Crystal record: CdPb3Ta4O14 (R-3m)

CdPb3Ta4O14 was derived from Ca2Ta2O7 (Fd-3m) by replacing Ca by Pb, then replacing 25% of the Pb by Cd in an ordered pattern.

How was it computed?
We optimised the atoms and lattice with plane-wave HSE06 in VASP, keeping the symmetry. For comparison we relaxed it with r2SCAN (VASP).

Computing times, on virtual CPUs of a shared Intel Xeon server
Method | k-points | One run
HSE06 (VASP) | 2×2×2 | 8.4 min on 16 CPUs
r2SCAN (VASP) | 4×4×4 | 3.2 min on 6 CPUs
LC-ωPBE (VASP) | 2×2×2 | 6.4 min on 16 CPUs
One run is the wall time to compute the 22-atom cell from scratch, at fixed geometry with those k-points, plus any analysis of its bands, orbitals and charges, which differs between methods. Semilocal runs correct the energies, forces and stresses of HSE06 (VASP) for a coarse k-mesh, and a single run's time leaves them out.

Spin-orbit coupling is left out of the properties listed below, though the crystal holds Pb. The HSE06 k-mesh is coarse, which can put its gap about 0.05 eV off.

Where are the atoms?
data_CdPb3Ta4O14
_symmetry_space_group_name_H-M 'R-3m'
_symmetry_Int_Tables_number 166
_cell_length_a 7.541
_cell_length_b 7.541
_cell_length_c 18.326
_cell_angle_alpha 90
_cell_angle_beta 90
_cell_angle_gamma 120
loop_
_atom_site_label
_atom_site_fract_x
_atom_site_fract_y
_atom_site_fract_z
O1 0 0 0.3874
O2 0.2492 0.1246 0.0622
O3 0.1225 0.2451 0.1872
Cd1 0 0 0.5
Pb1 0 0.5 0
Ta1 0 0 0
Ta2 0 0.5 0.5

What does the calculation predict?
Property | Method and value
Band gap (eV) | HSE06 gives 3.05, r2SCAN gives 2.26
Formation energy (eV/atom) | HSE06 gives −2.354, r2SCAN gives −2.527
Volume per atom (Å³) | HSE06 gives 13.67, r2SCAN gives 13.74

In HSE06 the gap is indirect; the valence edge is mainly O p and Pb s; the conduction edge is mainly Ta d. LC-ωPBE typically makes a semiconductor's gap 4.5 eV too wide. The hybrid LC-ωPBE in the program VASP disagrees on the band gap, giving 8.12 eV.

What is known of its stability?
At 0 K, the machine-learned potential MACE-MPA-0+D3(BJ) finds no imaginary vibration at the zone centre. Its HSE06 energy of mixing from Pb2Ta2O7 and Cd2Ta2O7 in the Fd-3m structure is −28 meV/atom.